Relaxed structures: WSSe

Hydrostatic pressure was applied to WSSe. The atoms and the lattice relaxed at each pressure.

WSSe (P-6m2), relaxed in PBE+D3(BJ) (our DFT code):
{"group": "P-6m2", "cell": {"a": 3.215, "c": 24.951}, "sites": [["S", "2g", 0, 0, 0.3207], ["S", "2h", "1/3", "2/3", 0.4377], ["Se", "2g", 0, 0, 0.1901], ["Se", "2h", "1/3", "2/3", 0.0685], ["W", "1a", 0, 0, 0], ["W", "1b", 0, 0, 0.5], ["W", "2h", "1/3", "2/3", 0.2589]]}

WSSe (P-6m2), relaxed in r2SCAN+rVV10+SOC (our DFT code):
{"group": "P-6m2", "cell": {"a": 3.232, "c": 25.66}, "sites": [["S", "2g", 0, 0, 0.3188], ["S", "2h", "1/3", "2/3", 0.4399], ["Se", "2g", 0, 0, 0.1929], ["Se", "2h", "1/3", "2/3", 0.0659], ["W", "1a", 0, 0, 0], ["W", "1b", 0, 0, 0.5], ["W", "2h", "1/3", "2/3", 0.2592]]}

WSSe (P-6m2), relaxed in optB88-vdW (SIESTA):
{"group": "P-6m2", "cell": {"a": 3.274, "c": 25.67}, "sites": [["S", "2g", 0, 0, 0.3204], ["S", "2h", "1/3", "2/3", 0.4392], ["Se", "2g", 0, 0, 0.1924], ["Se", "2h", "1/3", "2/3", 0.0673], ["W", "1a", 0, 0, 0], ["W", "1b", 0, 0, 0.5], ["W", "2h", "1/3", "2/3", 0.2601]]}

WSSe (P-6m2), at 1.5 GPa, relaxed in PBE+D3(BJ) (our DFT code):
{"group": "P-6m2", "cell": {"a": 3.2, "c": 24.526}, "sites": [["S", "2g", 0, 0, 0.3221], ["S", "2h", "1/3", "2/3", 0.4366], ["Se", "2g", 0, 0, 0.1891], ["Se", "2h", "1/3", "2/3", 0.0698], ["W", "1a", 0, 0, 0], ["W", "1b", 0, 0, 0.5], ["W", "2h", "1/3", "2/3", 0.2592]]}

WSSe (P-6m2), at 1.5 GPa, relaxed in r2SCAN+rVV10+SOC (our DFT code):
{"group": "P-6m2", "cell": {"a": 3.219, "c": 25.089}, "sites": [["S", "2g", 0, 0, 0.3204], ["S", "2h", "1/3", "2/3", 0.4385], ["Se", "2g", 0, 0, 0.1915], ["Se", "2h", "1/3", "2/3", 0.0674], ["W", "1a", 0, 0, 0], ["W", "1b", 0, 0, 0.5], ["W", "2h", "1/3", "2/3", 0.2593]]}

WSSe (P-6m2), at 1.5 GPa, relaxed in optB88-vdW (SIESTA):
{"group": "P-6m2", "cell": {"a": 3.26, "c": 25.114}, "sites": [["S", "2g", 0, 0, 0.3221], ["S", "2h", "1/3", "2/3", 0.4378], ["Se", "2g", 0, 0, 0.1911], ["Se", "2h", "1/3", "2/3", 0.0688], ["W", "1a", 0, 0, 0], ["W", "1b", 0, 0, 0.5], ["W", "2h", "1/3", "2/3", 0.2604]]}

WSSe (P-6m2), at 3 GPa, relaxed in PBE+D3(BJ) (our DFT code):
{"group": "P-6m2", "cell": {"a": 3.187, "c": 24.218}, "sites": [["S", "2g", 0, 0, 0.3231], ["S", "2h", "1/3", "2/3", 0.4357], ["Se", "2g", 0, 0, 0.1883], ["Se", "2h", "1/3", "2/3", 0.0707], ["W", "1a", 0, 0, 0], ["W", "1b", 0, 0, 0.5], ["W", "2h", "1/3", "2/3", 0.2594]]}

WSSe (P-6m2), at 3 GPa, relaxed in r2SCAN+rVV10+SOC (our DFT code):
{"group": "P-6m2", "cell": {"a": 3.206, "c": 24.705}, "sites": [["S", "2g", 0, 0, 0.3214], ["S", "2h", "1/3", "2/3", 0.4375], ["Se", "2g", 0, 0, 0.1905], ["Se", "2h", "1/3", "2/3", 0.0685], ["W", "1a", 0, 0, 0], ["W", "1b", 0, 0, 0.5], ["W", "2h", "1/3", "2/3", 0.2594]]}

WSSe (P-6m2), at 3 GPa, relaxed in optB88-vdW (SIESTA):
{"group": "P-6m2", "cell": {"a": 3.247, "c": 24.748}, "sites": [["S", "2g", 0, 0, 0.3232], ["S", "2h", "1/3", "2/3", 0.4369], ["Se", "2g", 0, 0, 0.1903], ["Se", "2h", "1/3", "2/3", 0.0699], ["W", "1a", 0, 0, 0], ["W", "1b", 0, 0, 0.5], ["W", "2h", "1/3", "2/3", 0.2606]]}

WSSe (P-6m2), at 4.5 GPa, relaxed in PBE+D3(BJ) (our DFT code):
{"group": "P-6m2", "cell": {"a": 3.175, "c": 23.976}, "sites": [["S", "2g", 0, 0, 0.324], ["S", "2h", "1/3", "2/3", 0.435], ["Se", "2g", 0, 0, 0.1876], ["Se", "2h", "1/3", "2/3", 0.0715], ["W", "1a", 0, 0, 0], ["W", "1b", 0, 0, 0.5], ["W", "2h", "1/3", "2/3", 0.2595]]}

WSSe (P-6m2), at 4.5 GPa, relaxed in r2SCAN+rVV10+SOC (our DFT code):
{"group": "P-6m2", "cell": {"a": 3.195, "c": 24.414}, "sites": [["S", "2g", 0, 0, 0.3223], ["S", "2h", "1/3", "2/3", 0.4367], ["Se", "2g", 0, 0, 0.1897], ["Se", "2h", "1/3", "2/3", 0.0694], ["W", "1a", 0, 0, 0], ["W", "1b", 0, 0, 0.5], ["W", "2h", "1/3", "2/3", 0.2595]]}

WSSe (P-6m2), at 4.5 GPa, relaxed in optB88-vdW (SIESTA):
{"group": "P-6m2", "cell": {"a": 3.234, "c": 24.465}, "sites": [["S", "2g", 0, 0, 0.3243], ["S", "2h", "1/3", "2/3", 0.4361], ["Se", "2g", 0, 0, 0.1898], ["Se", "2h", "1/3", "2/3", 0.0707], ["W", "1a", 0, 0, 0], ["W", "1b", 0, 0, 0.5], ["W", "2h", "1/3", "2/3", 0.261]]}
